Relaxed structures: ScTaFeCo

One point defect at a time was put into ScTaFeCo: Sc vacancy; Co-on-Ta antisite. The perfect cell has 32 atoms. Its lattice was held, and the atoms relaxed.

A neutral Sc vacancy in ScTaFeCo (P4mm), 32-atom cell, spin-polarized, relaxed in PBE:
{"group": "I4mm", "cell": {"a": 8.7, "c": 12.608}, "sites": [["Co", "8d", 0, 0.2476, 0.6178], ["Co", "8d", 0, 0.256, 0.1104], ["Fe", "8d", 0, 0.2481, 0.8846], ["Fe", "8d", 0, 0.2555, 0.3911], ["Sc", "2a", 0, 0, 0.7502], ["Sc", "4b", 0, 0.5, 0.2506], ["Sc", "8c", 0.2343, 0.2343, 0.2502], ["Ta", "2a", 0, 0, 0.0011], ["Ta", "2a", 0, 0, 0.4927], ["Ta", "4b", 0, 0.5, 0.4982], ["Ta", "8c", 0.25, 0.25, 0.4979]]}

A neutral Co-on-Ta antisite in ScTaFeCo (P4mm), 32-atom cell, spin-polarized, relaxed in PBE:
{"group": "I4mm", "cell": {"a": 8.7, "c": 12.608}, "sites": [["Co", "2a", 0, 0, 0.9995], ["Co", "8d", 0, 0.2484, 0.6136], ["Co", "8d", 0, 0.253, 0.1174], ["Fe", "8d", 0, 0.2496, 0.3863], ["Fe", "8d", 0, 0.2539, 0.8858], ["Sc", "2a", 0, 0, 0.2436], ["Sc", "2a", 0, 0, 0.7596], ["Sc", "4b", 0, 0.5, 0.2493], ["Sc", "8c", 0.2493, 0.2493, 0.7507], ["Ta", "2a", 0, 0, 0.4971], ["Ta", "4b", 0, 0.5, 0.497], ["Ta", "8c", 0.2425, 0.2425, 0.9981]]}
